Relaxed structures: V3Ga

The amount of Hg in V3Ga was varied, by putting it in place of one Ga atom in cells of 32 and 16 atoms. In each cell the atoms and the lattice relaxed.

Hg substituting for Ga in V3Ga (Pm-3n), 12.5% Hg, spin-polarized, relaxed in PBE (VASP):
{"group": "Im-3", "cell": {"a": 9.614}, "sites": [["Ga", "6b", 0, 0, 0.5], ["Ga", "8c", 0.25, 0.25, 0.25], ["Hg", "2a", 0, 0, 0], ["V", "24g", 0, 0.2478, 0.3734], ["V", "24g", 0, 0.26, 0.125]]}

Hg substituting for Ga in V3Ga (Pm-3n), 25% Hg, spin-polarized, relaxed in PBE (VASP):
{"group": "Fm-3", "cell": {"a": 9.658}, "sites": [["Ga", "4a", 0, 0, 0], ["Ga", "8c", 0.25, 0.25, 0.25], ["Hg", "4b", 0, 0, 0.5], ["V", "48h", 0, 0.2399, 0.1263]]}
